Tetragonal Na2SiBrI5 from first principles

This crystal was built from Cs2SnBrI5 (I4mm; itself made from Cs2SnI6 by substitution) by replacing Sn by Si, then replacing Cs by Na.

Structure relaxed by PBEsol in our DFT code. Also run on that structure: the hybrid B3LYP (VASP). Relaxed separately: the machine-learned potential MACE-MPA-0.

Computing times, on virtual CPUs of a shared Intel Xeon (Granite Rapids) server
Method | k-points | One run
PBEsol (our DFT code) | 5×5×5 | 1.9 min on 1 CPU
r2SCAN (our DFT code) | 5×5×5 | 65 s on 1 CPU
B3LYP (VASP) | 3×3×3 | not given
MACE-MPA-0 | n/a | under 1 s on 1 CPU
One run is the wall time to compute the 9-atom cell from scratch, at fixed geometry with those k-points, plus any analysis of its bands, orbitals and charges, which differs between methods.

An atom moved by 0.9 Å as the cell relaxed, so its bonds may not be those that it was built with. A machine-learned potential finds that this structure, once disturbed, distorts and gains at least 24 meV per atom. Spin-orbit coupling is left out of the properties listed below, though the crystal holds I. The formation energy's elemental references include the Br2 molecule and the I2 molecule.

The crystal is tetragonal (I4mm). Its primitive cell in extended XYZ format, in Å:
9
Lattice="3.9263 3.9263 -5.5522 -3.9263 -3.9263 -5.5522 -3.9263 3.9263 5.5522" pbc="T T T"
Br 0 0 -8.446
Si 0 0 -10.813
I 2.032 2.032 -5.271
I -1.895 1.895 0.281
I -2.032 2.032 -5.271
I -2.032 -2.032 -5.271
I 0 0 -2.346
Na -3.926 0 -3.641
Na 0 3.926 -3.641

Na has 4 I at 3.22 Å; Si has 1 Br at 2.37 and 5 I at 2.64 to 2.68 Å.

At 0 K, PBEsol finds it unstable, with imaginary vibration at the zone centre (down to 37i cm⁻¹).

Band gap (eV): PBEsol gives 0.18, B3LYP gives 1.38
Formation energy (eV/atom): PBEsol gives −0.837, MACE-MPA-0 gives −0.803
Volume per atom (Å³): PBEsol gives 38.04, MACE-MPA-0 gives 40.53
Highest TO phonon at Γ (cm⁻¹): PBEsol gives 338, MACE-MPA-0 gives 292

The PBEsol gap is so narrow that the bands may be crossed or inverted.